Relaxed structures: Cr2WMoC4

In Cr2WMoC4, one Cr atom in 8 (site 2 of 2) was replaced by Mn, Co or Ni. All runs used one cell of 32 atoms, in which the atoms and the lattice relaxed.

Cr2WMoC4 (Pmm2), relaxed in r2SCAN:
{"group": "Pmm2", "cell": {"a": 2.738, "b": 2.82, "c": 9.69}, "sites": [["C", "1c", 0.5, 0, 0.1665], ["C", "1c", 0.5, 0, 0.6656], ["C", "1d", 0.5, 0.5, 0.4313], ["C", "1d", 0.5, 0.5, 0.9027], ["Cr", "1a", 0, 0, 0.5084], ["Cr", "1b", 0, 0.5, 0.7418], ["Mo", "1b", 0, 0.5, 0.2579], ["W", "1a", 0, 0, 0.9924]]}

Cr2WMoC4 (Pmm2), relaxed in PBEsol:
{"group": "Pmm2", "cell": {"a": 2.729, "b": 2.801, "c": 9.632}, "sites": [["C", "1c", 0.5, 0, 0.1668], ["C", "1c", 0.5, 0, 0.6657], ["C", "1d", 0.5, 0.5, 0.4317], ["C", "1d", 0.5, 0.5, 0.9018], ["Cr", "1a", 0, 0, 0.5085], ["Cr", "1b", 0, 0.5, 0.7415], ["Mo", "1b", 0, 0.5, 0.2583], ["W", "1a", 0, 0, 0.9923]]}

Mn substituting for Cr (site 2 of 2) in Cr2WMoC4 (Pmm2), 1 in 8, relaxed in r2SCAN:
{"group": "Fmm2", "cell": {"a": 5.63, "b": 10.941, "c": 19.381}, "sites": [["C", "8c", 0, 0.1241, 0.7989], ["C", "8c", 0, 0.1246, 0.5343], ["C", "8c", 0, 0.1249, 0.2988], ["C", "8c", 0, 0.1251, 0.0344], ["C", "16e", 0.2495, 0.124, 0.4171], ["C", "16e", 0.2498, 0.125, 0.167], ["Cr", "4a", 0, 0, 0.3793], ["Cr", "8b", 0.25, 0.25, 0.4956], ["Cr", "8c", 0, 0.2495, 0.3789], ["Cr", "8d", 0.2498, 0, 0.4953], ["Mn", "4a", 0, 0, 0.8784], ["Mo", "4a", 0, 0, 0.1211], ["Mo", "4a", 0, 0, 0.6212], ["Mo", "8c", 0, 0.25, 0.6211], ["W", "8b", 0.25, 0.25, 0.254], ["W", "8d", 0.2497, 0, 0.7538]]}

Mn substituting for Cr (site 2 of 2) in Cr2WMoC4 (Pmm2), 1 in 8, relaxed in PBEsol:
{"group": "Fmm2", "cell": {"a": 5.593, "b": 10.908, "c": 19.257}, "sites": [["C", "8c", 0, 0.1242, 0.7994], ["C", "8c", 0, 0.1246, 0.5341], ["C", "8c", 0, 0.1249, 0.2992], ["C", "8c", 0, 0.1251, 0.0342], ["C", "16e", 0.2497, 0.1241, 0.417], ["C", "16e", 0.2498, 0.125, 0.1668], ["Cr", "4a", 0, 0, 0.3793], ["Cr", "8b", 0.25, 0.25, 0.4956], ["Cr", "8c", 0, 0.2494, 0.3791], ["Cr", "8d", 0.25, 0, 0.4953], ["Mn", "4a", 0, 0, 0.8786], ["Mo", "4a", 0, 0, 0.1209], ["Mo", "4a", 0, 0, 0.621], ["Mo", "8c", 0, 0.25, 0.6209], ["W", "8b", 0.25, 0.25, 0.2541], ["W", "8d", 0.2497, 0, 0.7539]]}

Co substituting for Cr (site 2 of 2) in Cr2WMoC4 (Pmm2), 1 in 8, relaxed in r2SCAN:
{"group": "Fmm2", "cell": {"a": 5.642, "b": 10.948, "c": 19.368}, "sites": [["C", "8c", 0, 0.1236, 0.5346], ["C", "8c", 0, 0.1247, 0.0345], ["C", "8c", 0, 0.1248, 0.2987], ["C", "8c", 0, 0.125, 0.7975], ["C", "16e", 0.2429, 0.126, 0.4178], ["C", "16e", 0.2494, 0.125, 0.1671], ["Co", "4a", 0, 0, 0.8773], ["Cr", "4a", 0, 0, 0.3796], ["Cr", "8b", 0.25, 0.25, 0.4958], ["Cr", "8c", 0, 0.2493, 0.379], ["Cr", "8d", 0.2489, 0, 0.4949], ["Mo", "4a", 0, 0, 0.1212], ["Mo", "4a", 0, 0, 0.6213], ["Mo", "8c", 0, 0.2499, 0.6212], ["W", "8b", 0.25, 0.25, 0.2539], ["W", "8d", 0.2488, 0, 0.7538]]}

Co substituting for Cr (site 2 of 2) in Cr2WMoC4 (Pmm2), 1 in 8, relaxed in PBEsol:
{"group": "Fmm2", "cell": {"a": 5.605, "b": 10.914, "c": 19.242}, "sites": [["C", "8c", 0, 0.1237, 0.5343], ["C", "8c", 0, 0.1248, 0.0343], ["C", "8c", 0, 0.1248, 0.299], ["C", "8c", 0, 0.1252, 0.7979], ["C", "16e", 0.2434, 0.1259, 0.4178], ["C", "16e", 0.2494, 0.125, 0.1669], ["Co", "4a", 0, 0, 0.8778], ["Cr", "4a", 0, 0, 0.3796], ["Cr", "8b", 0.25, 0.25, 0.4959], ["Cr", "8c", 0, 0.2493, 0.3791], ["Cr", "8d", 0.2495, 0, 0.4949], ["Mo", "4a", 0, 0, 0.121], ["Mo", "4a", 0, 0, 0.6211], ["Mo", "8c", 0, 0.2499, 0.621], ["W", "8b", 0.25, 0.25, 0.2539], ["W", "8d", 0.2488, 0, 0.7539]]}

Ni substituting for Cr (site 2 of 2) in Cr2WMoC4 (Pmm2), 1 in 8, relaxed in r2SCAN:
{"group": "Fmm2", "cell": {"a": 5.654, "b": 10.956, "c": 19.392}, "sites": [["C", "8c", 0, 0.1228, 0.5348], ["C", "8c", 0, 0.1246, 0.0346], ["C", "8c", 0, 0.1247, 0.2984], ["C", "8c", 0, 0.1264, 0.796], ["C", "16e", 0.2376, 0.1286, 0.4186], ["C", "16e", 0.2491, 0.125, 0.1668], ["Cr", "4a", 0, 0, 0.38], ["Cr", "8b", 0.25, 0.25, 0.4961], ["Cr", "8c", 0, 0.2497, 0.8792], ["Cr", "8d", 0.2486, 0, 0.495], ["Mo", "4a", 0, 0, 0.1212], ["Mo", "4a", 0, 0, 0.6213], ["Mo", "8c", 0, 0.2498, 0.6212], ["Ni", "4a", 0, 0, 0.8774], ["W", "8b", 0.25, 0.25, 0.2535], ["W", "8d", 0.2486, 0, 0.7537]]}

Ni substituting for Cr (site 2 of 2) in Cr2WMoC4 (Pmm2), 1 in 8, relaxed in PBEsol:
{"group": "Fmm2", "cell": {"a": 5.618, "b": 10.921, "c": 19.26}, "sites": [["C", "8c", 0, 0.1231, 0.9655], ["C", "8c", 0, 0.1246, 0.4656], ["C", "8c", 0, 0.1247, 0.2012], ["C", "8c", 0, 0.1265, 0.7035], ["C", "16e", 0.2379, 0.1283, 0.0814], ["C", "16e", 0.2491, 0.125, 0.3333], ["Cr", "4a", 0, 0, 0.1201], ["Cr", "8b", 0.25, 0.25, 0.0038], ["Cr", "8c", 0, 0.2498, 0.6207], ["Cr", "8d", 0.2491, 0, 0.005], ["Mo", "4a", 0, 0, 0.379], ["Mo", "4a", 0, 0, 0.8789], ["Mo", "8c", 0, 0.2498, 0.879], ["Ni", "4a", 0, 0, 0.6221], ["W", "8b", 0.25, 0.25, 0.2464], ["W", "8d", 0.2486, 0, 0.7462]]}
